Relaxed structures: Zr2TiRh3

One point defect at a time was put into Zr2TiRh3: Rh-on-Zr antisite; Zr interstitial; Rh interstitial. The perfect cell has 36 atoms. Its lattice was held, and the atoms relaxed.

A neutral Rh-on-Zr antisite in Zr2TiRh3 (Immm), 36-atom cell, relaxed in r2SCAN:
36
Lattice="0 -8.6811 0 -4.7678 2.1703 -7.3829 4.7678 2.1703 -7.3829" pbc="T T T"
Rh 0.006 -2.168 -14.738
Rh 0.02 -4.347 -12.725
Rh 0.021 0.006 -12.697
Zr -1.589 -2.188 -12.174
Zr 1.6 -2.186 -12.211
Zr -1.589 2.185 -12.213
Zr 1.603 2.184 -12.199
Zr 0.154 -4.337 -9.939
Zr 0.006 -0.002 -9.931
Rh -1.589 -2.196 -9.425
Rh 1.649 -2.148 -9.386
Rh -1.589 2.198 -9.446
Rh 1.661 2.152 -9.403
Ti 3.179 -6.451 -7.377
Rh -1.589 -4.341 -7.379
Rh 1.583 -4.338 -7.355
Ti -3.178 -2.171 -7.392
Ti -0.001 -2.171 -7.392
Ti 3.179 -2.23 -7.36
Rh -4.762 0 -7.379
Rh -1.589 -0.002 -7.385
Rh 1.583 0 -7.379
Ti -3.181 2.17 -7.418
Ti 0.003 2.17 -7.418
Rh -1.589 -6.52 -5.413
Rh 1.57 -6.517 -5.342
Rh -1.589 -2.169 -5.331
Rh 1.568 -2.165 -5.314
Zr -0.011 -4.356 -4.828
Zr -0.014 0.013 -4.817
Rh -1.589 -6.499 -2.76
Zr 1.435 -6.507 -2.556
Zr -1.589 -2.178 -2.513
Zr 1.583 -2.172 -2.548
Rh -0.06 -4.318 -2.003
Rh -0.071 -0.018 -2.02

A neutral Rh-on-Zr antisite in Zr2TiRh3 (Immm), 36-atom cell, relaxed in PBEsol:
36
Lattice="0 -8.6367 0 -4.731 2.1592 -7.3135 4.731 2.1592 -7.3135" pbc="T T T"
Rh 0.002 -2.157 -14.607
Rh 0.019 -4.324 -12.603
Rh 0.022 0.005 -12.575
Zr -1.577 -2.175 -12.06
Zr 1.589 -2.176 -12.089
Zr -1.577 2.172 -12.097
Zr 1.592 2.174 -12.081
Zr 0.152 -4.315 -9.85
Zr 0.005 -0.002 -9.841
Rh -1.577 2.187 -9.361
Rh -1.577 -2.185 -9.34
Rh 1.635 -2.136 -9.3
Rh 1.645 2.139 -9.319
Ti 3.154 -6.419 -7.307
Rh -1.577 -4.321 -7.311
Rh 1.575 -4.316 -7.294
Ti -3.154 -2.161 -7.322
Ti 0 -2.161 -7.322
Ti 3.154 -2.217 -7.29
Rh -4.727 0 -7.31
Rh -1.577 0 -7.316
Rh 1.573 0 -7.31
Ti -3.158 2.16 -7.348
Ti 0.004 2.16 -7.348
Rh -1.577 -6.486 -5.356
Rh 1.558 -6.483 -5.29
Rh -1.577 -2.159 -5.277
Rh 1.555 -2.155 -5.262
Zr -0.012 -4.335 -4.776
Zr -0.015 0.015 -4.767
Rh -1.577 -6.466 -2.715
Zr 1.425 -6.474 -2.536
Zr -1.577 -2.166 -2.496
Zr 1.572 -2.161 -2.527
Rh -0.058 -4.295 -1.987
Rh -0.068 -0.02 -2.005

A neutral Zr interstitial in Zr2TiRh3 (Immm), 36-atom cell, relaxed in r2SCAN:
37
Lattice="0 -8.6811 0 -4.7678 2.1703 -7.3829 4.7678 2.1703 -7.3829" pbc="T T T"
Rh -0.043 -4.337 -12.755
Rh 0.058 -0.004 -12.684
Zr 1.577 -2.198 -12.224
Zr 1.602 2.18 -12.182
Zr -1.589 -2.056 -12.054
Zr -1.589 2.037 -12.031
Zr -0.019 -4.352 -9.967
Zr 0.017 0.008 -9.924
Rh 1.539 -2.182 -9.459
Rh -1.589 -2.168 -9.449
Rh -1.589 2.161 -9.415
Rh 1.62 2.207 -9.4
Ti -3.17 -6.509 -7.381
Ti -0.008 -6.509 -7.381
Ti 3.179 -5.204 -7.355
Rh -1.589 -4.392 -7.4
Rh -4.417 -4.159 -7.399
Rh 1.239 -4.159 -7.399
Ti -3.063 -2.183 -7.385
Ti -0.116 -2.183 -7.385
Ti 3.179 -2.163 -7.379
Rh -4.385 -0.22 -7.362
Rh 1.206 -0.22 -7.362
Rh -1.589 0.04 -7.365
Zr 3.179 1.048 -7.418
Rh 1.632 -6.507 -5.373
Rh -1.589 -6.514 -5.345
Rh -1.589 -2.183 -5.325
Rh 1.531 -2.175 -5.301
Zr 0.012 -4.369 -4.841
Zr -0.013 0.01 -4.799
Zr -1.589 -2.313 -2.756
Zr -1.589 -6.413 -2.693
Zr 1.608 -6.522 -2.585
Zr 1.572 -2.162 -2.541
Rh 0.05 -4.352 -2.076
Rh -0.03 0.037 -2.017

A neutral Zr interstitial in Zr2TiRh3 (Immm), 36-atom cell, relaxed in PBEsol:
37
Lattice="0 -8.6367 0 -4.731 2.1592 -7.3135 4.731 2.1592 -7.3135" pbc="T T T"
Rh -0.049 -4.315 -12.632
Rh 0.077 -0.004 -12.565
Zr 1.564 -2.193 -12.102
Zr 1.591 2.176 -12.057
Zr -1.577 -2.035 -11.955
Zr -1.577 2.02 -11.932
Zr -0.021 -4.334 -9.885
Zr 0.02 0.014 -9.837
Rh -1.577 -2.153 -9.372
Rh 1.512 -2.171 -9.368
Rh -1.577 2.147 -9.327
Rh 1.612 2.198 -9.316
Zr 3.154 1.046 -7.35
Ti 3.154 -5.186 -7.286
Rh -1.577 -4.373 -7.332
Rh -4.374 -4.138 -7.331
Rh 1.22 -4.138 -7.331
Ti -3.027 -2.174 -7.316
Ti -0.127 -2.174 -7.316
Ti 3.154 -2.154 -7.308
Rh -4.342 -0.22 -7.29
Rh 1.188 -0.22 -7.29
Rh -1.577 0.041 -7.295
Ti -3.151 2.16 -7.312
Ti -0.003 2.16 -7.312
Rh -1.577 -6.479 -5.294
Rh 1.626 -6.474 -5.318
Rh -1.577 -2.175 -5.265
Rh 1.5 -2.164 -5.252
Zr 0.013 -4.352 -4.788
Zr -0.014 0.017 -4.743
Zr -1.577 -6.371 -2.656
Zr -1.577 -2.306 -2.716
Zr 1.598 -6.493 -2.571
Zr 1.557 -2.145 -2.523
Rh 0.065 -4.33 -2.055
Rh -0.035 0.039 -2.002

A neutral Rh interstitial in Zr2TiRh3 (Immm), 36-atom cell, relaxed in r2SCAN:
37
Lattice="0 -8.6811 0 -4.7678 2.1703 -7.3829 4.7678 2.1703 -7.3829" pbc="T T T"
Rh 0.02 -2.134 -14.733
Rh -0.063 -4.294 -12.771
Rh 0.002 0.017 -12.737
Zr 1.481 2.257 -12.461
Zr 1.567 -2.165 -12.195
Zr -1.589 -2.135 -12.21
Zr -1.589 2.171 -12.219
Zr -0.055 -4.305 -9.984
Zr 0.005 0.034 -9.962
Zr 3.179 -0.423 -9.655
Rh 1.441 -2.256 -9.407
Rh -1.589 -2.099 -9.427
Rh -1.589 2.179 -9.414
Rh 1.311 2.322 -9.306
Ti 3.179 2.194 -7.477
Ti -3.135 -6.429 -7.357
Ti -0.043 -6.429 -7.357
Rh -1.589 -4.311 -7.381
Rh 1.569 -4.304 -7.35
Ti -3.137 -2.186 -7.36
Ti -0.042 -2.186 -7.36
Rh -1.589 0.033 -7.378
Rh 1.592 -0.008 -7.416
Ti 3.179 -2.289 -7.335
Rh 1.652 -6.464 -5.388
Rh -1.589 -2.24 -5.352
Rh 1.587 -2.153 -5.354
Rh -1.589 -6.45 -5.279
Zr 0.108 0.087 -5.078
Zr 0.022 -4.335 -4.812
Rh -1.589 -0.49 -3.388
Zr 1.645 -6.475 -2.601
Zr 1.585 -2.136 -2.579
Zr -1.589 -6.445 -2.544
Rh 0.148 -4.426 -2.024
Rh 0.279 0.151 -1.923
Rh -0.003 -2.179 -0.033

A neutral Rh interstitial in Zr2TiRh3 (Immm), 36-atom cell, relaxed in PBEsol:
37
Lattice="0 -8.6367 0 -4.731 2.1592 -7.3135 4.731 2.1592 -7.3135" pbc="T T T"
Rh 0.005 -2.128 -14.601
Rh -0.059 -4.281 -12.638
Rh -0.03 -0.024 -12.609
Zr 1.412 2.178 -12.401
Zr -1.577 -2.157 -12.097
Zr 1.561 -2.164 -12.071
Zr -1.577 2.162 -12.072
Zr -0.03 -4.304 -9.876
Zr -0.018 -0.002 -9.858
Zr 3.154 -0.241 -9.746
Rh -1.577 -2.155 -9.335
Rh 1.465 -2.182 -9.326
Rh -1.577 2.165 -9.31
Rh 1.287 2.199 -9.179
Rh 1.611 -0.026 -7.353
Rh 4.697 -0.026 -7.353
Ti 3.154 2.168 -7.409
Ti -3.108 -6.409 -7.264
Ti -0.046 -6.409 -7.264
Rh -1.577 -4.302 -7.251
Rh 1.572 -4.288 -7.288
Ti -3.128 -2.209 -7.3
Ti -0.026 -2.209 -7.3
Ti 3.154 -2.189 -7.305
Rh -1.577 -0.004 -7.325
Rh 1.636 -6.44 -5.325
Rh -1.577 -2.183 -5.259
Rh 1.607 -2.183 -5.295
Rh -1.577 -6.455 -5.194
Zr 0.165 0.019 -5.088
Zr 0.016 -4.323 -4.757
Rh -1.577 -0.087 -3.44
Zr 1.607 -6.463 -2.562
Zr 1.595 -2.161 -2.544
Zr -1.577 -6.316 -2.444
Rh 0.112 -4.341 -2.012
Rh 0.29 0.039 -1.866
